Relaxed structures from a DFT study of B on C's site in Si2CN4 (Aea2)

They can include metastable forms and reference structures, such as a clean host or a free molecule. Learned potentials proposed many of the starting structures, and made any amorphous part.

A periodic cell (BC11N48Si24, charge +1, net moment 2 μB), relaxed in DD-RSH-CAM:
84
Lattice="10.9346 0 0 5.4673 -6.963 -7.2743 5.4673 6.963 -7.2743" pbc="T T T"
B 10.936 0 -14.343
C 16.406 -0.001 -14.344
N 19.346 -1.192 -11.956
N 13.457 1.192 -11.97
N 13.853 -1.159 -11.904
C 13.665 0.017 -11.948
C 19.147 -0.016 -11.948
N 18.969 1.162 -11.917
Si 13.145 -4.152 -9.695
Si 7.685 -4.139 -9.683
Si 10.423 -2.815 -9.697
Si 15.856 -2.8 -9.708
Si 11.452 2.819 -9.698
Si 16.949 2.794 -9.706
Si 8.725 4.149 -9.692
Si 14.19 4.136 -9.685
N 10.764 -1.177 -9.497
N 16.197 -1.174 -9.471
C 10.938 0.002 -9.51
C 16.407 -0.004 -9.49
N 11.112 1.181 -9.489
N 16.619 1.167 -9.464
N 11.645 -3.768 -8.936
N 17.114 -3.706 -8.936
N 8.92 -3.197 -8.934
N 14.374 -3.213 -8.934
N 7.498 3.206 -8.935
N 12.952 3.202 -8.932
N 15.691 3.7 -8.934
N 10.228 3.768 -8.937
Si 11.475 -4.154 -7.268
Si 6.044 -3.964 -7.272
Si 8.779 -2.785 -7.274
Si 14.184 -2.818 -7.276
Si 7.69 2.818 -7.275
Si 13.093 2.786 -7.274
Si 15.831 3.964 -7.272
Si 10.396 4.154 -7.269
N 5.721 -5.686 -7.079
N 8.479 -1.146 -7.065
C 8.24 0.02 -7.072
C 13.637 -0.019 -7.078
N 13.405 1.148 -7.073
N 16.155 5.686 -7.087
N 10.745 5.787 -7.052
N 11.133 -5.789 -7.046
N 13.868 -1.187 -7.042
N 8.003 1.186 -7.039
N 12.983 -3.78 -6.513
N 7.521 -3.681 -6.496
N 10.254 -3.205 -6.505
N 15.694 -3.182 -6.5
N 6.179 3.182 -6.498
N 11.616 3.202 -6.507
N 14.352 3.686 -6.498
N 8.888 3.782 -6.511
Si 13.144 -4.158 -4.846
Si 7.675 -4.118 -4.833
Si 4.929 -2.804 -4.823
Si 10.421 -2.816 -4.84
Si 6.006 2.807 -4.821
Si 11.455 2.811 -4.841
Si 14.196 4.119 -4.834
Si 8.731 4.16 -4.842
N 5.26 -1.17 -4.613
N 10.767 -1.182 -4.607
C 5.47 0.002 -4.626
C 10.94 -0.002 -4.629
N 5.679 1.174 -4.6
N 11.113 1.177 -4.602
N 11.641 -3.776 -4.088
N 6.164 -3.747 -4.088
N 3.431 -3.207 -4.082
N 8.91 -3.191 -4.077
N 7.505 3.212 -4.083
N 12.963 3.192 -4.075
N 4.771 3.75 -4.086
N 10.233 3.768 -4.089
N 2.899 -1.173 -2.197
C 2.711 0.003 -2.201
C 8.231 -0.006 -2.202
N 8.029 1.166 -2.213
N 8.453 -1.179 -2.134
N 2.502 1.178 -2.145
